Relaxed structures: Mo8MgAl39

A second Mg atom was put on Al sites at different distances from the first, in Mg-doped MoAl5. All runs used one cell of 48 atoms, in which the atoms and the lattice relaxed.

Mo8MgAl39 (C2), relaxed in r2SCAN:
{"group": "C2", "cell": {"a": 16.887, "b": 9.759, "c": 8.863, "beta": 90.19}, "sites": [["Al", "2a", 0, 0.1664, 0], ["Al", "2b", 0, 0.3307, 0.5], ["Al", "2b", 0, 0.8321, 0.5], ["Al", "4c", 0.0003, 0.9987, 0.7502], ["Al", "4c", 0.0006, 0.499, 0.7484], ["Al", "4c", 0.0831, 0.2496, 0.2499], ["Al", "4c", 0.0832, 0.7508, 0.2506], ["Al", "4c", 0.084, 0.4131, 0.9998], ["Al", "4c", 0.084, 0.0837, 0.4999], ["Al", "4c", 0.0842, 0.5847, 0.4993], ["Al", "4c", 0.0849, 0.915, 0.9986], ["Al", "4c", 0.1656, 0.1654, 0.9995], ["Al", "4c", 0.1657, 0.3347, 0.5001], ["Al", "4c", 0.1661, 0.501, 0.7501], ["Al", "4c", 0.1663, 0.6666, 0.9987], ["Al", "4c", 0.1663, 0.8351, 0.4987], ["Al", "4c", 0.1673, 0.0002, 0.7495], ["Al", "4c", 0.2494, 0.4184, 0.9999], ["Al", "4c", 0.2495, 0.2512, 0.2505], ["Al", "4c", 0.2497, 0.5824, 0.5004], ["Al", "4c", 0.2499, 0.2503, 0.7501], ["Mg", "2a", 0, 0.665, 0], ["Mo", "4c", 0.0837, 0.2489, 0.7487], ["Mo", "4c", 0.0856, 0.7524, 0.7443], ["Mo", "4c", 0.1662, 0.501, 0.2498], ["Mo", "4c", 0.1668, 0.0009, 0.2499]]}

Mo8MgAl39 (C2), relaxed in PBEsol:
{"group": "C2", "cell": {"a": 16.906, "b": 9.768, "c": 8.853, "beta": 90.2}, "sites": [["Al", "2a", 0, 0.1669, 0], ["Al", "2b", 0, 0.3302, 0.5], ["Al", "2b", 0, 0.8316, 0.5], ["Al", "4c", 0.0003, 0.9988, 0.7502], ["Al", "4c", 0.0006, 0.4991, 0.7484], ["Al", "4c", 0.0831, 0.7507, 0.2505], ["Al", "4c", 0.0831, 0.2497, 0.2498], ["Al", "4c", 0.0843, 0.4131, 0.9997], ["Al", "4c", 0.0843, 0.084, 0.4999], ["Al", "4c", 0.0845, 0.585, 0.4993], ["Al", "4c", 0.0851, 0.9145, 0.9986], ["Al", "4c", 0.1653, 0.1651, 0.9995], ["Al", "4c", 0.1655, 0.3349, 0.5001], ["Al", "4c", 0.1659, 0.6663, 0.9987], ["Al", "4c", 0.166, 0.8353, 0.4986], ["Al", "4c", 0.1662, 0.5009, 0.75], ["Al", "4c", 0.1673, 0.0001, 0.7495], ["Al", "4c", 0.2494, 0.419, 0.9999], ["Al", "4c", 0.2495, 0.2511, 0.2505], ["Al", "4c", 0.2497, 0.5818, 0.5004], ["Al", "4c", 0.25, 0.2502, 0.7501], ["Mg", "2a", 0, 0.6653, 0], ["Mo", "4c", 0.0837, 0.249, 0.7488], ["Mo", "4c", 0.0856, 0.7524, 0.7442], ["Mo", "4c", 0.1663, 0.501, 0.2498], ["Mo", "4c", 0.1668, 0.0009, 0.2498]]}

Mo4MgAl19 (P1), close pair, relaxed in r2SCAN:
48
Lattice="-0.0013 -0.019 8.873 9.7789 -0.0002 -0.0014 4.8893 8.4657 -0.0188" pbc="T T T"
Mg 3.279 0.014 0.009
Al 8.164 5.629 0.014
Al 13.031 5.659 -0.008
Al 5.69 7.019 0.018
Al 10.621 7.039 -0.015
Al 13.043 8.463 -0.019
Al 2.437 1.41 2.22
Al 7.339 1.401 2.212
Mo 4.881 2.804 2.207
Mo 9.767 2.817 2.207
Al 7.322 4.217 2.212
Al 12.221 4.228 2.205
Al 4.88 5.622 2.211
Al 9.776 5.644 2.204
Mo 12.234 7.047 2.215
Al 4.9 8.457 2.2
Al 9.79 8.451 2.215
Mo 7.309 7.009 2.255
Al 1.636 0.018 4.425
Al 4.052 1.412 4.428
Al 8.965 1.415 4.433
Al 6.504 2.798 4.43
Al 11.381 2.825 4.415
Al 4.07 4.199 4.432
Al 8.972 4.24 4.422
Al 6.484 5.619 4.422
Al 11.416 5.649 4.421
Al 4.081 7.03 4.424
Al 8.976 7.029 4.414
Al 11.433 8.454 4.417
Al 4.902 -0.003 6.636
Mo 7.344 1.403 6.638
Mo 2.418 1.5 6.598
Al 4.875 2.802 6.648
Al 9.778 2.825 6.642
Al 7.332 4.218 6.646
Al 12.21 4.231 6.639
Mo 4.832 5.599 6.645
Mo 9.82 5.61 6.643
Mg 7.327 7.044 6.636
Al 12.228 7.04 6.641
Al 0.013 -0.007 6.658
Al 0.836 1.414 8.852
Al 5.737 1.402 8.866
Al 3.266 2.811 8.852
Al 8.161 2.785 8.86
Al 5.687 4.209 8.862
Al 10.587 4.209 8.861

Mo4MgAl19 (P1), close pair, relaxed in PBEsol:
48
Lattice="-0.0013 -0.0201 8.8633 9.7866 -0.0001 -0.0015 4.8932 8.4736 -0.0198" pbc="T T T"
Mg 3.28 0.013 0.008
Al 10.591 4.233 -0.011
Al 8.172 5.641 0.013
Al 13.045 5.668 -0.009
Al 5.7 7.022 0.015
Al 10.632 7.043 -0.015
Al 13.049 8.471 -0.021
Al 2.439 1.409 2.216
Al 7.344 1.402 2.209
Mo 4.885 2.807 2.204
Mo 9.776 2.819 2.204
Al 7.328 4.221 2.21
Al 12.231 4.232 2.202
Al 4.885 5.628 2.208
Al 9.783 5.649 2.201
Mo 12.243 7.053 2.211
Al 4.904 8.464 2.196
Al 9.795 8.458 2.212
Mo 7.314 7.015 2.253
Al 1.642 0.017 4.421
Al 4.054 1.419 4.423
Al 8.969 1.419 4.428
Al 6.507 2.796 4.425
Al 11.389 2.823 4.408
Al 4.079 4.205 4.426
Al 8.985 4.241 4.417
Al 6.488 5.629 4.418
Al 11.421 5.658 4.415
Al 4.08 7.032 4.419
Al 8.979 7.03 4.409
Al 11.446 8.462 4.412
Al 4.902 -0.004 6.628
Mo 7.349 1.403 6.631
Mo 2.42 1.502 6.589
Al 4.879 2.805 6.64
Al 9.787 2.827 6.635
Al 7.338 4.224 6.638
Al 12.22 4.234 6.632
Mo 4.835 5.604 6.638
Mo 9.828 5.614 6.635
Al 12.236 7.046 6.633
Mg 7.334 7.051 6.629
Al 0.014 -0.009 6.651
Al 0.841 1.418 8.842
Al 3.27 2.806 8.842
Al 5.742 1.405 8.855
Al 8.169 2.783 8.85
Al 5.685 4.211 8.851

Mo4MgAl19 (P1), middle pair, relaxed in r2SCAN:
48
Lattice="-0.0011 -0.0141 8.8761 9.7817 0.0009 -0.0013 4.8916 8.4607 -0.0141" pbc="T T T"
Al 8.167 0.018 -0.001
Al 5.689 4.221 -0.007
Al 13.047 5.663 -0.005
Al 5.703 7.027 0.002
Mg 8.174 8.449 -0.01
Al 2.433 1.398 2.224
Al 7.345 1.403 2.214
Mo 4.881 2.808 2.212
Mo 9.773 2.762 2.212
Al 7.325 4.221 2.216
Al 12.225 4.229 2.209
Al 4.887 5.629 2.214
Mg 9.774 5.648 2.204
Mo 12.29 7.072 2.217
Al 9.796 8.449 2.223
Al 4.903 8.453 2.204
Mo 7.258 7.036 2.26
Al 1.632 0.01 4.44
Al 4.059 1.417 4.429
Al 8.954 1.398 4.434
Al 6.508 2.798 4.432
Al 11.386 2.811 4.419
Al 4.084 4.219 4.435
Al 8.966 4.209 4.439
Al 6.51 5.644 4.44
Al 11.424 5.654 4.441
Al 4.095 7.033 4.427
Al 8.933 7.048 4.444
Al 11.436 8.445 4.422
Al 4.9 0.001 6.64
Mo 2.424 1.442 6.606
Mo 7.343 1.409 6.642
Al 9.778 2.815 6.646
Al 7.332 4.218 6.65
Al 12.217 4.229 6.644
Mo 9.771 5.639 6.649
Al 7.322 7.048 6.64
Al 12.239 7.048 6.645
Al 0.011 -0.005 6.659
Al 4.88 2.802 6.652
Mo 4.882 5.624 6.65
Al 10.651 7.047 8.849
Al 0.839 1.404 8.861
Al 5.742 1.408 8.871
Al 3.259 2.797 8.861
Al 8.171 2.794 8.868
Al 10.591 4.203 8.851
Al 8.123 5.634 8.862

Mo4MgAl19 (P1), middle pair, relaxed in PBEsol:
48
Lattice="-0.001 -0.0151 8.8661 9.7887 0.001 -0.0011 4.8952 8.4693 -0.0149" pbc="T T T"
Al 8.167 0.016 -0.001
Al 5.689 4.226 -0.007
Al 13.06 5.673 -0.005
Al 5.713 7.031 0.001
Mg 8.177 8.458 -0.011
Al 2.435 1.397 2.221
Al 7.349 1.403 2.211
Mo 4.885 2.811 2.209
Mo 9.78 2.763 2.209
Al 7.333 4.227 2.214
Al 12.232 4.233 2.206
Al 4.891 5.636 2.211
Mg 9.781 5.652 2.201
Mo 12.297 7.079 2.215
Al 4.905 8.461 2.2
Al 9.801 8.455 2.22
Mo 7.262 7.043 2.258
Al 1.638 0.008 4.435
Al 4.059 1.423 4.424
Al 8.958 1.404 4.429
Al 6.511 2.797 4.427
Al 11.393 2.808 4.413
Al 4.092 4.224 4.429
Al 8.978 4.212 4.433
Al 6.512 5.654 4.436
Al 11.429 5.663 4.434
Al 4.093 7.036 4.422
Al 8.94 7.049 4.436
Al 11.45 8.455 4.417
Al 4.902 0.001 6.633
Mo 2.426 1.443 6.597
Mo 7.348 1.41 6.635
Al 4.884 2.805 6.644
Al 9.786 2.817 6.639
Al 7.338 4.222 6.642
Al 12.226 4.232 6.636
Mo 4.886 5.631 6.642
Mo 9.778 5.644 6.641
Al 7.33 7.055 6.632
Al 12.246 7.055 6.638
Al 0.011 -0.006 6.652
Al 10.593 4.207 8.842
Al 10.658 7.048 8.841
Al 0.844 1.408 8.851
Al 5.746 1.412 8.86
Al 3.263 2.793 8.851
Al 8.178 2.791 8.858
Al 8.133 5.644 8.852

Mo4MgAl19 (C2), far pair, relaxed in r2SCAN:
{"group": "C2", "cell": {"a": 9.759, "b": 16.916, "c": 8.894, "beta": 90.34}, "sites": [["Al", "2a", 0, 0.0003, 0], ["Al", "2a", 0, 0.3331, 0], ["Al", "2a", 0, 0.4995, 0], ["Al", "2a", 0, 0.8343, 0], ["Al", "2b", 0, 0.0007, 0.5], ["Al", "2b", 0, 0.1662, 0.5], ["Al", "2b", 0, 0.4982, 0.5], ["Al", "2b", 0, 0.6673, 0.5], ["Al", "4c", 0.0806, 0.7506, 0.7502], ["Al", "4c", 0.0819, 0.2496, 0.7496], ["Al", "4c", 0.0827, 0.4144, 0.7497], ["Al", "4c", 0.0841, 0.084, 0.7514], ["Al", "4c", 0.0842, 0.9162, 0.75], ["Al", "4c", 0.1661, 0.1654, 0.251], ["Al", "4c", 0.1662, 0.6667, 0.2488], ["Al", "4c", 0.1669, 0.834, 0.25], ["Al", "4c", 0.1672, 0.3333, 0.2501], ["Al", "4c", 0.1673, 0.0004, 0.2512], ["Al", "4c", 0.1694, 0.4989, 0.249], ["Al", "4c", 0.2485, 0.5841, 0.0007], ["Al", "4c", 0.2491, 0.7503, 0.9992], ["Al", "4c", 0.2497, 0.4171, 0.4999], ["Al", "4c", 0.2498, 0.7493, 0.5001], ["Mg", "4c", 0.0821, 0.5827, 0.7491], ["Mo", "2a", 0, 0.1674, 0], ["Mo", "2a", 0, 0.6715, 0], ["Mo", "2b", 0, 0.3319, 0.5], ["Mo", "2b", 0, 0.8344, 0.5], ["Mo", "4c", 0.2464, 0.0836, 0.5059], ["Mo", "4c", 0.2491, 0.917, 0.0015]]}

Mo4MgAl19 (C2), far pair, relaxed in PBEsol:
{"group": "C2", "cell": {"a": 9.768, "b": 16.929, "c": 8.884, "beta": 90.36}, "sites": [["Al", "2a", 0, 0.0002, 0], ["Al", "2a", 0, 0.3332, 0], ["Al", "2a", 0, 0.4997, 0], ["Al", "2a", 0, 0.8342, 0], ["Al", "2b", 0, 0.0007, 0.5], ["Al", "2b", 0, 0.1661, 0.5], ["Al", "2b", 0, 0.4984, 0.5], ["Al", "2b", 0, 0.6671, 0.5], ["Al", "4c", 0.0801, 0.7504, 0.75], ["Al", "4c", 0.0814, 0.2497, 0.7496], ["Al", "4c", 0.0831, 0.4143, 0.7497], ["Al", "4c", 0.0844, 0.0842, 0.7515], ["Al", "4c", 0.0844, 0.9159, 0.75], ["Al", "4c", 0.1658, 0.6664, 0.2487], ["Al", "4c", 0.166, 0.1651, 0.2511], ["Al", "4c", 0.1666, 0.8343, 0.2501], ["Al", "4c", 0.1669, 0.3335, 0.2501], ["Al", "4c", 0.1679, 0.0005, 0.2512], ["Al", "4c", 0.1698, 0.499, 0.2489], ["Al", "4c", 0.2484, 0.5841, 0.0005], ["Al", "4c", 0.2491, 0.7504, 0.9992], ["Al", "4c", 0.2497, 0.4171, 0.4998], ["Al", "4c", 0.2498, 0.7493, 0.5], ["Mg", "4c", 0.0823, 0.5828, 0.7491], ["Mo", "2a", 0, 0.1674, 0], ["Mo", "2a", 0, 0.6716, 0], ["Mo", "2b", 0, 0.332, 0.5], ["Mo", "2b", 0, 0.8343, 0.5], ["Mo", "4c", 0.2463, 0.0836, 0.506], ["Mo", "4c", 0.2491, 0.9171, 0.0015]]}
